Relaxed structures: Ag

Films of Ag with (110) faces were cut to different thicknesses. Each has the bulk's composition, and bare surfaces. The in-plane lattice was held at the bulk's, and all atoms relaxed.

The (110) surface of Ag (Fm-3m), 5.7 Å film, relaxed in PBEsol (GPAW):
4
Lattice="2.8655 0 0 0 4.0524 0 0 0 17.3029" pbc="T T F"
Ag 1.433 2.026 6.609
Ag 0 0 7.872
Ag 1.433 2.026 9.43
Ag 0 0 10.694

The (110) surface of Ag (Fm-3m), 7.2 Å film, relaxed in PBEsol (GPAW):
5
Lattice="2.8655 0 0 0 4.0524 0 0 0 18.7372" pbc="T T F"
Ag 1.433 2.026 6.572
Ag 0 0 7.894
Ag 1.433 2.026 9.369
Ag 0 0 10.843
Ag 1.433 2.026 12.165

The (110) surface of Ag (Fm-3m), 8.6 Å film, relaxed in PBEsol (GPAW):
6
Lattice="2.8655 0 0 0 4.0524 0 0 0 20.1715" pbc="T T F"
Ag 1.433 2.026 6.582
Ag 0 0 7.887
Ag 1.433 2.026 9.39
Ag 0 0 10.781
Ag 1.433 2.026 12.284
Ag 0 0 13.59

The (110) surface of Ag (Fm-3m), 10.0 Å film, relaxed in PBEsol (GPAW):
7
Lattice="2.8655 0 0 0 4.0524 0 0 0 21.6057" pbc="T T F"
Ag 1.433 2.026 6.588
Ag 0 0 7.892
Ag 1.433 2.026 9.382
Ag 0 0 10.803
Ag 1.433 2.026 12.224
Ag 0 0 13.714
Ag 1.433 2.026 15.018
